Relaxed structures: MoPtNi

One point defect at a time was put into MoPtNi: Mo-on-Ni antisite; Pt-on-Ni antisite. The perfect cell has 27 atoms. Its lattice was held, and the atoms relaxed.

A neutral Mo-on-Ni antisite in MoPtNi (Imm2), 27-atom cell, relaxed in PBEsol:
{"group": "Imm2", "cell": {"a": 8.088, "b": 11.267, "c": 7.983}, "sites": [["Mo", "2a", 0, 0, 0.0051], ["Mo", "2a", 0, 0, 0.6668], ["Mo", "4c", 0.1672, 0.5, 0.5047], ["Mo", "4d", 0, 0.3338, 0.0064], ["Mo", "8e", 0.1663, 0.1664, 0.5022], ["Ni", "4c", 0.1666, 0.5, 0.1648], ["Ni", "4d", 0, 0.3323, 0.6633], ["Ni", "8e", 0.1672, 0.1669, 0.1631], ["Pt", "2a", 0, 0, 0.3261], ["Pt", "4c", 0.1669, 0.5, 0.8315], ["Pt", "4d", 0, 0.3341, 0.3316], ["Pt", "8e", 0.1674, 0.1688, 0.834]]}

A neutral Pt-on-Ni antisite in MoPtNi (Imm2), 27-atom cell, relaxed in PBEsol:
{"group": "Imm2", "cell": {"a": 8.088, "b": 11.267, "c": 7.983}, "sites": [["Mo", "2a", 0, 0, 0.0049], ["Mo", "4c", 0.167, 0.5, 0.5051], ["Mo", "4d", 0, 0.3346, 0.0055], ["Mo", "8e", 0.1676, 0.1687, 0.5032], ["Ni", "4c", 0.1654, 0.5, 0.1636], ["Ni", "4d", 0, 0.3339, 0.6627], ["Ni", "8e", 0.1665, 0.1668, 0.1632], ["Pt", "2a", 0, 0, 0.3262], ["Pt", "2a", 0, 0, 0.6629], ["Pt", "4c", 0.1669, 0.5, 0.832], ["Pt", "4d", 0, 0.3341, 0.3322], ["Pt", "8e", 0.168, 0.1699, 0.8345]]}
